Relaxed structures: WMoS3Se

Sheets with different numbers of (001) layers were taken from layered WMoS3Se, stacked as in the bulk. Indices refer to the conventional cell of the ordered crystal (Pm). Each sheet stands free in vacuum, and its atoms and in-plane lattice relaxed.

WMoS3Se (Pm), relaxed in PBE+D3(BJ) (VASP):
{"group": "Pm", "cell": {"a": 5.515, "b": 3.188, "c": 6.375, "beta": 106.7}, "sites": [["Mo", "1b", 0.5042, 0.5, 0.0021], ["S", "1a", 0.5831, 0, 0.7475], ["S", "1a", 0.7509, 0, 0.2586], ["S", "1b", 0.2525, 0.5, 0.2549], ["Se", "1b", 0.0743, 0.5, 0.7208], ["W", "1a", 0.9975, 0, 0.0039]]}

A sheet of WMoS3Se (Pm), 1 layer, relaxed in PBE+D3(BJ) (VASP):
6
Lattice="5.5162 0 0 0 3.1899 0 0 0 16.2834" pbc="T T F"
Se 4.606 1.595 6.492
S 1.844 0 6.665
W 3.663 0 8.223
Mo 0.943 1.595 8.22
S 1.842 0 9.792
S 4.603 1.595 9.762

A sheet of WMoS3Se (Pm), 2 layers, relaxed in PBE+D3(BJ) (VASP):
12
Lattice="5.5151 0 0 0 3.189 0 0 0 22.3896" pbc="T T F"
Se 4.604 1.595 6.479
S 1.847 0 6.648
W 3.664 0 8.214
Mo 0.944 1.595 8.201
S 4.609 1.595 9.748
S 1.837 0 9.77
Se 2.773 1.595 12.619
S 0.01 0 12.784
W 1.828 0 14.344
Mo 4.626 1.595 14.341
S 0.008 0 15.912
S 2.769 1.595 15.883
